Relaxed structures: InAlO3

A uniaxial stress strained InAlO3 along [1-100]. Positive strain is tensile. Indices refer to the conventional cell of the ordered crystal (R3c). The atoms and the rest of the lattice relaxed, so that the only stress is the imposed one.

InAlO3 (R3c), -0.75% uniaxial strain along [1-100], relaxed in PBEsol (VASP):
{"group": "Cc", "cell": {"a": 8.854, "b": 5.164, "c": 5.347, "beta": 123.59}, "sites": [["Al", "4a", 0.3998, 0.25, 0.9482], ["In", "4a", 0.1197, 0.249, 0.1104], ["O", "4a", 0.1548, 0.1454, 0.73], ["O", "4a", 0.3606, 0.4397, 0.2308], ["O", "4a", 0.4651, 0.0439, 0.7306]]}

InAlO3 (R3c), +0.75% uniaxial strain along [1-100], relaxed in PBEsol (VASP):
{"group": "Cc", "cell": {"a": 8.988, "b": 5.136, "c": 5.35, "beta": 123.95}, "sites": [["Al", "4a", 0.3988, 0.25, 0.9476], ["In", "4a", 0.1208, 0.251, 0.1114], ["O", "4a", 0.1547, 0.1451, 0.7309], ["O", "4a", 0.3603, 0.4395, 0.23], ["O", "4a", 0.4653, 0.0446, 0.7302]]}

InAlO3 (R3c), +1.5% uniaxial strain along [1-100], relaxed in PBEsol (VASP):
{"group": "Cc", "cell": {"a": 9.055, "b": 5.122, "c": 5.352, "beta": 124.12}, "sites": [["Al", "4a", 0.3983, 0.2499, 0.9473], ["In", "4a", 0.1213, 0.2521, 0.1118], ["O", "4a", 0.1547, 0.1449, 0.7314], ["O", "4a", 0.3601, 0.4395, 0.2295], ["O", "4a", 0.4655, 0.0448, 0.73]]}

InAlO3 (R3c), +1.5% uniaxial strain along [1-100], other dimensions held, relaxed in PBEsol (VASP):
{"group": "Cc", "cell": {"a": 9.055, "b": 5.15, "c": 5.373, "beta": 124.17}, "sites": [["Al", "4a", 0.3985, 0.2499, 0.947], ["In", "4a", 0.1206, 0.2514, 0.1104], ["O", "4a", 0.1548, 0.1444, 0.7317], ["O", "4a", 0.3601, 0.4392, 0.2303], ["O", "4a", 0.466, 0.0448, 0.7306]]}
